Relaxed structures: Mg3S2Se

Films of Mg3S2Se with (010) faces were cut to different thicknesses. Each has the bulk's composition, and bare surfaces. The in-plane lattice was held at the bulk's, and all atoms relaxed.

Mg3S2Se (Immm), relaxed in HSE06 (our DFT code):
{"group": "Immm", "cell": {"a": 3.734, "b": 5.293, "c": 11.217}, "sites": [["Mg", "2a", 0, 0, 0], ["Mg", "4i", 0, 0, 0.3251], ["S", "4j", 0, 0.5, 0.3336], ["Se", "2d", 0, 0.5, 0]]}

Mg3S2Se (Immm), relaxed in LDA (VASP):
{"group": "Immm", "cell": {"a": 3.689, "b": 5.228, "c": 11.08}, "sites": [["Mg", "2a", 0, 0, 0], ["Mg", "4i", 0, 0, 0.3251], ["S", "4j", 0, 0.5, 0.3339], ["Se", "2d", 0, 0.5, 0]]}

The (010) surface of Mg3S2Se (Immm), 5.3 Å film, relaxed in HSE06 (our DFT code):
12
Lattice="11.2168 0 0 0 3.7338 0 0 0 15.6381" pbc="T T F"
Se 0 0 6.218
S 3.773 0 6.458
S 7.444 0 6.458
Mg 1.945 1.867 6.674
Mg 9.272 1.867 6.674
Mg 5.608 1.867 6.783
Mg 0 0 8.855
Mg 3.664 0 8.964
Mg 7.553 0 8.964
S 1.835 1.867 9.18
S 9.381 1.867 9.18
Se 5.608 1.867 9.421

The (010) surface of Mg3S2Se (Immm), 5.3 Å film, relaxed in PBEsol (our DFT code):
12
Lattice="11.1879 0 0 0 3.7248 0 0 0 15.6381" pbc="T T F"
Se 0 0 6.213
S 3.764 0 6.454
S 7.424 0 6.454
Mg 1.94 1.862 6.675
Mg 9.248 1.862 6.675
Mg 5.594 1.862 6.786
Mg 0 0 8.852
Mg 3.654 0 8.963
Mg 7.534 0 8.963
S 1.83 1.862 9.184
S 9.358 1.862 9.184
Se 5.594 1.862 9.425

The (010) surface of Mg3S2Se (Immm), 5.3 Å film, relaxed in r2SCAN (our DFT code):
12
Lattice="11.2342 0 0 0 3.7401 0 0 0 15.6381" pbc="T T F"
Se 0 0 6.225
S 3.778 0 6.459
S 7.456 0 6.459
Mg 1.946 1.87 6.666
Mg 9.288 1.87 6.666
Mg 5.617 1.87 6.771
Mg 0 0 8.867
Mg 3.671 0 8.972
Mg 7.563 0 8.972
S 1.839 1.87 9.179
S 9.395 1.87 9.179
Se 5.617 1.87 9.414

The (010) surface of Mg3S2Se (Immm), 7.9 Å film, relaxed in HSE06 (our DFT code):
18
Lattice="11.2168 0 0 0 3.7338 0 0 0 18.2763" pbc="T T F"
Se 0 0 6.372
S 3.757 0 6.457
S 7.46 0 6.457
Mg 1.956 1.867 6.625
Mg 5.608 1.867 6.572
Mg 9.261 1.867 6.625
Mg 0 0 9.138
Mg 3.677 0 9.138
Mg 7.54 0 9.138
S 1.867 1.867 9.138
Se 5.608 1.867 9.138
S 9.35 1.867 9.138
Mg 1.956 1.867 11.652
Mg 5.608 1.867 11.704
Mg 9.261 1.867 11.652
S 3.757 0 11.819
S 7.46 0 11.819
Se 0 0 11.904

The (010) surface of Mg3S2Se (Immm), 7.9 Å film, relaxed in PBEsol (our DFT code):
18
Lattice="11.1879 0 0 0 3.7248 0 0 0 18.2763" pbc="T T F"
Se 0 0 6.376
S 3.748 0 6.463
S 7.44 0 6.463
Mg 1.951 1.862 6.627
Mg 5.594 1.862 6.573
Mg 9.237 1.862 6.627
Mg 0 0 9.138
Mg 3.667 0 9.138
Mg 7.521 0 9.138
S 1.86 1.862 9.138
Se 5.594 1.862 9.138
S 9.328 1.862 9.138
Mg 1.951 1.862 11.65
Mg 9.237 1.862 11.65
Mg 5.594 1.862 11.703
S 3.748 0 11.813
S 7.44 0 11.813
Se 0 0 11.9

The (010) surface of Mg3S2Se (Immm), 7.9 Å film, relaxed in r2SCAN (our DFT code):
18
Lattice="11.2342 0 0 0 3.7401 0 0 0 18.2763" pbc="T T F"
Se 0 0 6.368
S 3.762 0 6.453
S 7.473 0 6.453
Mg 1.955 1.87 6.618
Mg 5.617 1.87 6.568
Mg 9.279 1.87 6.618
Mg 0 0 9.138
Mg 3.685 0 9.138
Mg 7.549 0 9.138
S 1.87 1.87 9.138
Se 5.617 1.87 9.138
S 9.364 1.87 9.138
Mg 1.955 1.87 11.659
Mg 5.617 1.87 11.709
Mg 9.279 1.87 11.659
S 3.762 0 11.823
S 7.473 0 11.823
Se 0 0 11.908

The (010) surface of Mg3S2Se (Immm), 10.6 Å film, relaxed in HSE06 (our DFT code):
24
Lattice="11.2168 0 0 0 3.7338 0 0 0 20.9144" pbc="T T F"
Se 0 0 6.302
S 3.766 0 6.454
S 7.451 0 6.454
Mg 1.961 1.867 6.639
Mg 5.608 1.867 6.64
Mg 9.255 1.867 6.639
Mg 0 0 8.992
Mg 3.666 0 9.071
Mg 7.551 0 9.071
S 1.87 1.867 9.147
S 9.347 1.867 9.147
Se 5.608 1.867 9.23
Se 0 0 11.685
S 3.739 0 11.768
S 7.478 0 11.768
Mg 1.942 1.867 11.844
Mg 9.274 1.867 11.844
Mg 5.608 1.867 11.922
Mg 0 0 14.275
Mg 3.647 0 14.275
Mg 7.57 0 14.275
S 1.842 1.867 14.46
S 9.375 1.867 14.46
Se 5.608 1.867 14.612

The (010) surface of Mg3S2Se (Immm), 10.6 Å film, relaxed in PBEsol (our DFT code):
24
Lattice="11.1879 0 0 0 3.7248 0 0 0 20.9144" pbc="T T F"
Se 0 0 6.305
S 3.757 0 6.463
S 7.431 0 6.463
Mg 1.956 1.862 6.648
Mg 5.594 1.862 6.648
Mg 9.232 1.862 6.648
Mg 0 0 8.992
Mg 3.657 0 9.077
Mg 7.531 0 9.077
S 1.861 1.862 9.157
Se 5.594 1.862 9.237
S 9.326 1.862 9.157
Se 0 0 11.677
S 3.733 0 11.758
S 7.455 0 11.758
Mg 1.937 1.862 11.838
Mg 9.251 1.862 11.838
Mg 5.594 1.862 11.923
Mg 0 0 14.266
Mg 3.638 0 14.267
Mg 7.55 0 14.267
S 1.837 1.862 14.451
S 9.351 1.862 14.451
Se 5.594 1.862 14.609

The (010) surface of Mg3S2Se (Immm), 10.6 Å film, relaxed in r2SCAN (our DFT code):
24
Lattice="11.2342 0 0 0 3.7401 0 0 0 20.9144" pbc="T T F"
Se 0 0 6.303
S 3.771 0 6.45
S 7.463 0 6.45
Mg 1.962 1.87 6.628
Mg 5.617 1.87 6.627
Mg 9.272 1.87 6.628
Mg 0 0 9
Mg 3.674 0 9.075
Mg 7.56 0 9.075
S 1.873 1.87 9.143
S 9.361 1.87 9.143
Se 5.617 1.87 9.221
Se 0 0 11.694
S 3.744 0 11.771
S 7.491 0 11.771
Mg 1.943 1.87 11.84
Mg 9.292 1.87 11.84
Mg 5.617 1.87 11.914
Mg 0 0 14.287
Mg 3.655 0 14.286
Mg 7.579 0 14.286
S 1.846 1.87 14.465
S 9.388 1.87 14.465
Se 5.617 1.87 14.611

The (010) surface of Mg3S2Se (Immm), 13.2 Å film, relaxed in HSE06 (our DFT code):
30
Lattice="11.2168 0 0 0 3.7338 0 0 0 23.5526" pbc="T T F"
Se 0 0 6.322
S 3.76 0 6.449
S 7.456 0 6.449
Mg 1.956 1.867 6.631
Mg 5.608 1.867 6.597
Mg 9.261 1.867 6.631
Mg 0 0 9.041
Mg 3.66 0 9.089
Mg 7.557 0 9.089
S 1.862 1.867 9.142
S 9.355 1.867 9.142
Se 5.608 1.867 9.172
Se 0 0 11.776
S 3.731 0 11.776
S 7.485 0 11.776
Mg 1.953 1.867 11.776
Mg 5.608 1.867 11.776
Mg 9.264 1.867 11.776
S 1.862 1.867 14.411
Se 5.608 1.867 14.38
S 9.355 1.867 14.411
Mg 0 0 14.511
Mg 3.66 0 14.464
Mg 7.557 0 14.464
Mg 1.956 1.867 16.922
Mg 9.261 1.867 16.922
Mg 5.608 1.867 16.955
S 3.76 0 17.103
S 7.456 0 17.103
Se 0 0 17.23

The (010) surface of Mg3S2Se (Immm), 13.2 Å film, relaxed in PBEsol (our DFT code):
30
Lattice="11.1879 0 0 0 3.7248 0 0 0 23.5526" pbc="T T F"
Se 0 0 6.332
S 3.751 0 6.461
S 7.437 0 6.461
Mg 1.951 1.862 6.642
Mg 5.594 1.862 6.604
Mg 9.237 1.862 6.642
Mg 0 0 9.048
Mg 3.65 0 9.098
Mg 7.538 0 9.098
S 1.855 1.862 9.154
Se 5.594 1.862 9.178
S 9.333 1.862 9.154
Se 0 0 11.776
S 3.726 0 11.776
S 7.462 0 11.776
Mg 1.948 1.862 11.776
Mg 5.594 1.862 11.776
Mg 9.24 1.862 11.776
S 1.855 1.862 14.399
Se 5.594 1.862 14.374
S 9.333 1.862 14.399
Mg 0 0 14.505
Mg 3.65 0 14.454
Mg 7.538 0 14.454
Mg 1.951 1.862 16.91
Mg 5.594 1.862 16.948
Mg 9.237 1.862 16.91
S 3.751 0 17.091
S 7.437 0 17.091
Se 0 0 17.221

The (010) surface of Mg3S2Se (Immm), 13.2 Å film, relaxed in r2SCAN (our DFT code):
30
Lattice="11.2342 0 0 0 3.7401 0 0 0 23.5526" pbc="T T F"
Se 0 0 6.318
S 3.765 0 6.442
S 7.469 0 6.442
Mg 1.956 1.87 6.618
Mg 5.617 1.87 6.587
Mg 9.278 1.87 6.618
Mg 0 0 9.042
Mg 3.668 0 9.088
Mg 7.566 0 9.088
S 1.866 1.87 9.137
S 9.368 1.87 9.137
Se 5.617 1.87 9.167
Se 0 0 11.776
S 3.736 0 11.776
S 7.498 0 11.776
Mg 1.952 1.87 11.776
Mg 5.617 1.87 11.776
Mg 9.282 1.87 11.776
S 1.866 1.87 14.416
Se 5.617 1.87 14.386
S 9.368 1.87 14.416
Mg 0 0 14.511
Mg 3.668 0 14.465
Mg 7.566 0 14.465
Mg 1.956 1.87 16.934
Mg 9.278 1.87 16.934
Mg 5.617 1.87 16.966
S 3.765 0 17.11
S 7.469 0 17.11
Se 0 0 17.235

The (010) surface of Mg3S2Se (Immm), 13.2 Å film, relaxed in LDA (VASP):
30
Lattice="11.0802 0 0 0 3.6894 0 0 0 23.5526" pbc="T T F"
Se 0 0 6.387
S 3.715 0 6.514
S 7.365 0 6.514
Mg 5.54 1.845 6.646
Mg 1.932 1.845 6.685
Mg 9.148 1.845 6.685
Mg 0 0 9.078
Mg 3.615 0 9.127
Mg 7.465 0 9.127
S 1.836 1.845 9.178
Se 5.54 1.845 9.201
S 9.244 1.845 9.178
Se 0 0 11.776
S 3.691 0 11.776
S 7.389 0 11.776
Mg 1.929 1.845 11.776
Mg 5.54 1.845 11.776
Mg 9.151 1.845 11.776
Mg 3.615 0 14.426
Mg 7.465 0 14.426
S 1.836 1.845 14.374
Se 5.54 1.845 14.352
S 9.244 1.845 14.374
Mg 0 0 14.475
Mg 1.932 1.845 16.868
Mg 5.54 1.845 16.906
Mg 9.148 1.845 16.868
S 3.715 0 17.039
S 7.365 0 17.039
Se 0 0 17.166
